Relaxed structures: Ga2Al3Sb5

One point defect at a time was put into Ga2Al3Sb5: Al vacancy (site 1 of 3); Ga-on-Al antisite (site 1 of 3); Sb vacancy (site 2 of 5). The perfect cell has 30 atoms. Its lattice was held, and the atoms relaxed.

Ga2Al3Sb5 (Cm), relaxed in LDA (VASP):
{"group": "Cm", "cell": {"a": 7.475, "b": 4.316, "c": 17.782, "beta": 98.06}, "sites": [["Al", "2a", 0.2005, 0, 0.6015], ["Al", "2a", 0.3, 0.5, 0.3999], ["Al", "2a", 0.3995, 0, 0.1986], ["Ga", "2a", 0.1005, 0.5, 0.8012], ["Ga", "2a", 0.4996, 0.5, 0.9989], ["Sb", "2a", 0.0506, 0.5, 0.652], ["Sb", "2a", 0.1503, 0, 0.4507], ["Sb", "2a", 0.2497, 0.5, 0.2492], ["Sb", "2a", 0.3492, 0, 0.048], ["Sb", "2a", 0.4501, 0.5, 0.8501]]}

A neutral Al vacancy (site 1 of 3) in Ga2Al3Sb5 (Cm), 30-atom cell, relaxed in r2SCAN (VASP):
29
Lattice="-6.5403 -3.7761 0 6.5403 -3.7761 0 2.1801 1.2587 17.7891" pbc="T T T"
Sb -2.173 -3.772 2.627
Sb 2.164 -3.767 2.625
Sb 0 -0.019 2.625
Ga -0.003 -5.04 3.514
Ga 4.354 -5.034 3.514
Ga 2.181 -1.258 3.529
Sb 0.001 -5.039 6.203
Sb 4.357 -5.032 6.203
Sb 2.185 -1.256 6.223
Al 2.18 -6.284 7.129
Al -0.005 -2.52 7.116
Al 4.368 -2.522 7.129
Sb 2.188 -6.28 9.83
Sb 0.005 -2.515 9.819
Sb 4.375 -2.517 9.83
Al -2.184 -3.778 10.765
Al 2.187 -3.75 10.772
Al 0.026 -0.007 10.772
Sb -2.378 -3.89 13.449
Sb 2.188 -3.539 13.465
Sb 0.209 -0.112 13.465
Al 0.001 -5.028 14.199
Al -2.174 -1.262 14.199
Sb 2.163 -1.269 16.652
Sb -0.011 -5.04 16.895
Sb -2.19 -1.266 16.895
Ga 0.041 -2.493 17.724
Ga 4.296 -2.493 17.717
Ga 2.169 1.191 17.717

A neutral Al vacancy (site 1 of 3) in Ga2Al3Sb5 (Cm), 30-atom cell, relaxed in LDA (VASP):
29
Lattice="-6.4738 -3.7377 0 6.4738 -3.7377 0 2.1579 1.2459 17.6063" pbc="T T T"
Sb -2.149 -3.732 2.579
Sb 2.138 -3.727 2.576
Sb -0.001 -0.023 2.576
Ga -0.004 -4.993 3.462
Ga 4.305 -4.982 3.462
Ga 2.159 -1.245 3.48
Sb 0.001 -4.989 6.124
Sb 4.312 -4.98 6.124
Sb 2.164 -1.243 6.149
Al -0.007 -2.496 7.046
Al 2.157 -6.219 7.063
Al 4.325 -2.498 7.063
Sb 2.166 -6.212 9.749
Sb 0.002 -2.491 9.737
Sb 4.335 -2.494 9.749
Al -2.166 -3.743 10.692
Al 2.165 -3.706 10.701
Al 0.031 -0.01 10.701
Sb -2.425 -3.892 13.364
Sb 2.164 -3.416 13.382
Sb 0.282 -0.156 13.382
Al 0.002 -4.979 14.04
Al -2.153 -1.247 14.04
Sb 2.143 -1.255 16.369
Sb -0.01 -4.988 16.718
Sb -2.167 -1.252 16.718
Ga 0.059 -2.458 17.523
Ga 4.237 -2.458 17.515
Ga 2.148 1.16 17.515

A neutral Ga-on-Al antisite (site 1 of 3) in Ga2Al3Sb5 (Cm), 30-atom cell, relaxed in r2SCAN (VASP):
30
Lattice="-6.5403 -3.7761 0 6.5403 -3.7761 0 2.1801 1.2587 17.7891" pbc="T T T"
Ga -2.18 -3.776 0.009
Ga 2.178 -3.775 0.009
Ga 0 -0.002 0.009
Sb -2.178 -3.775 2.664
Sb 2.179 -3.775 2.664
Sb 0 -0.002 2.664
Ga 0 -5.035 3.542
Ga 4.36 -5.034 3.542
Ga 2.181 -1.258 3.543
Sb 0 -5.035 6.205
Sb -2.181 -1.259 6.205
Sb 2.18 -1.259 6.206
Al -4.361 -2.517 7.099
Al -0.001 -2.518 7.098
Al 4.36 -2.518 7.099
Sb 2.18 -6.292 9.779
Sb -0.002 -2.518 9.778
Sb 4.361 -2.518 9.779
Al -2.183 -3.778 10.678
Al 2.18 -3.773 10.678
Al 0.003 -0.002 10.678
Sb -2.187 -3.78 13.355
Sb 2.181 -3.766 13.355
Sb 0.009 -0.005 13.355
Al 0.001 -5.035 14.248
Al -2.18 -1.258 14.248
Ga 2.182 -1.258 14.251
Sb -0.001 -5.035 16.921
Sb -2.181 -1.259 16.921
Sb 2.179 -1.259 16.91

A neutral Ga-on-Al antisite (site 1 of 3) in Ga2Al3Sb5 (Cm), 30-atom cell, relaxed in LDA (VASP):
30
Lattice="-6.4738 -3.7377 0 6.4738 -3.7377 0 2.1579 1.2459 17.6063" pbc="T T T"
Ga -2.156 -3.737 0.013
Ga 2.155 -3.736 0.013
Ga 0 -0.003 0.013
Sb -2.156 -3.737 2.635
Sb 2.156 -3.736 2.635
Sb 0 -0.003 2.635
Ga 0 -4.985 3.497
Ga 4.315 -4.983 3.497
Ga 2.159 -1.245 3.499
Sb 0 -4.984 6.126
Sb -2.158 -1.245 6.126
Sb 2.159 -1.245 6.129
Al 2.158 -6.228 7.019
Al -0.001 -2.492 7.017
Al 4.317 -2.492 7.019
Sb 2.158 -6.227 9.675
Sb -0.002 -2.493 9.674
Sb 4.318 -2.493 9.675
Al -2.161 -3.74 10.572
Al 2.158 -3.733 10.572
Al 0.004 -0.002 10.572
Sb -2.173 -3.746 13.226
Sb 2.158 -3.72 13.226
Sb 0.015 -0.009 13.226
Al 0 -4.984 14.111
Al -2.158 -1.246 14.111
Ga 2.158 -1.246 14.112
Sb 2.157 -1.246 16.741
Sb -0.001 -4.984 16.761
Sb -2.159 -1.246 16.761

A neutral Sb vacancy (site 2 of 5) in Ga2Al3Sb5 (Cm), 30-atom cell, relaxed in r2SCAN (VASP):
29
Lattice="-6.5403 -3.7761 0 6.5403 -3.7761 0 2.1801 1.2587 17.7891" pbc="T T T"
Sb -2.142 -3.754 2.624
Sb 2.188 -3.77 2.639
Sb 0.01 0.004 2.639
Ga 2.183 -1.257 3.541
Ga 0.007 -5.029 3.553
Ga -2.172 -1.256 3.553
Sb -0.052 -5.073 6.246
Sb 4.301 -5.061 6.246
Sb 2.074 -1.32 6.249
Al -4.41 -2.581 7.136
Al 4.281 -2.528 7.136
Al -0.126 -2.59 7.259
Sb -4.494 -2.652 9.829
Sb 4.177 -2.566 9.829
Sb -0.298 -2.689 10.02
Al 2.018 -3.894 10.681
Al 6.357 -3.858 10.681
Al -2.536 -3.982 11.153
Sb 2.318 -3.723 13.336
Sb 6.655 -3.683 13.336
Al 2.7 -0.958 13.693
Al 0.062 -4.903 14.259
Al -2.035 -1.271 14.259
Sb 2.367 -1.151 16.585
Sb 0.093 -4.963 16.918
Sb -2.072 -1.214 16.918
Ga -4.251 -2.521 17.742
Ga 0.186 -2.41 17.703
Ga 4.412 -2.421 17.742

A neutral Sb vacancy (site 2 of 5) in Ga2Al3Sb5 (Cm), 30-atom cell, relaxed in LDA (VASP):
29
Lattice="-6.4738 -3.7377 0 6.4738 -3.7377 0 2.1579 1.2459 17.6063" pbc="T T T"
Sb -2.118 -3.715 2.602
Sb 2.17 -3.737 2.59
Sb 6.48 -3.727 2.59
Ga 0.017 -4.978 3.51
Ga 4.329 -4.972 3.51
Ga 2.16 -1.244 3.481
Sb -0.03 -5.015 6.177
Sb 4.274 -4.994 6.177
Sb 2.063 -1.301 6.165
Al -4.341 -2.551 7.073
Al 4.252 -2.484 7.073
Al -0.108 -2.554 7.193
Sb -4.406 -2.626 9.753
Sb 4.154 -2.503 9.753
Sb -0.278 -2.653 9.936
Al 2.021 -3.844 10.601
Al 6.313 -3.803 10.601
Al -2.464 -3.914 11.123
Sb 2.321 -3.742 13.243
Sb 6.552 -3.595 13.243
Al 2.626 -0.976 13.581
Al -0.092 -4.701 14.045
Al -1.96 -1.467 14.045
Sb 2.307 -1.16 16.421
Sb 0.068 -4.914 16.707
Sb -2.064 -1.222 16.707
Ga -4.227 -2.495 17.53
Ga 0.151 -2.405 17.53
Ga 4.357 -2.413 17.53
